Relaxed structures: Pt2SSe3

A uniaxial stress strained Pt2SSe3 along [001]. Positive strain is tensile. Indices refer to the conventional cell of the ordered crystal (P21/m). On the hexagonal axes of the simpler crystal in which S and Se aren't told apart, [001] is of the type <10-10>. The atoms and the rest of the lattice relaxed, so that the only stress is the imposed one.

Pt2SSe3 (P21/m), relaxed in PBE+D3(BJ) (VASP):
{"group": "P2_1/m", "cell": {"a": 4.821, "b": 7.434, "c": 6.446, "beta": 90.02}, "sites": [["Pt", "2a", 0, 0, 0], ["Pt", "2e", 0.0011, 0.75, 0.4945], ["S", "2e", 0.2312, 0.25, 0.8369], ["Se", "2e", 0.2687, 0.75, 0.8284], ["Se", "4f", 0.2746, 0.0022, 0.3347]]}

Pt2SSe3 (P21/m), -0.5% uniaxial strain along [001], relaxed in PBE+D3(BJ) (VASP):
{"group": "P2_1/m", "cell": {"a": 4.833, "b": 7.446, "c": 6.414, "beta": 90.21}, "sites": [["Pt", "2a", 0, 0, 0], ["Pt", "2e", 0.0013, 0.25, 0.5055], ["S", "2e", 0.2312, 0.75, 0.1632], ["Se", "2e", 0.269, 0.25, 0.1716], ["Se", "4f", 0.2745, 0.5022, 0.6655]]}

Pt2SSe3 (P21/m), -1% uniaxial strain along [001], relaxed in PBE+D3(BJ) (VASP):
{"group": "P2_1/m", "cell": {"a": 4.846, "b": 7.458, "c": 6.382, "beta": 90.43}, "sites": [["Pt", "2a", 0, 0, 0], ["Pt", "2e", 0.0015, 0.25, 0.5055], ["S", "2e", 0.2313, 0.75, 0.1634], ["Se", "2e", 0.2693, 0.25, 0.1716], ["Se", "4f", 0.2745, 0.5023, 0.6657]]}

Pt2SSe3 (P21/m), -1.5% uniaxial strain along [001], relaxed in PBE+D3(BJ) (VASP):
{"group": "P2_1/m", "cell": {"a": 4.858, "b": 7.47, "c": 6.35, "beta": 90.65}, "sites": [["Pt", "2a", 0, 0, 0], ["Pt", "2e", 0.0017, 0.25, 0.5055], ["S", "2e", 0.2314, 0.75, 0.1635], ["Se", "2e", 0.2697, 0.25, 0.1715], ["Se", "4f", 0.2745, 0.5024, 0.6659]]}

Pt2SSe3 (P21/m), -1.5% uniaxial strain along [001], other dimensions held, relaxed in PBE+D3(BJ) (VASP):
{"group": "P2_1/m", "cell": {"a": 4.821, "b": 7.434, "c": 6.35, "beta": 90.01}, "sites": [["Pt", "2a", 0, 0, 0], ["Pt", "2e", 0.0014, 0.75, 0.4946], ["S", "2e", 0.234, 0.25, 0.838], ["Se", "2e", 0.272, 0.75, 0.8302], ["Se", "4f", 0.2767, 0.0022, 0.3356]]}
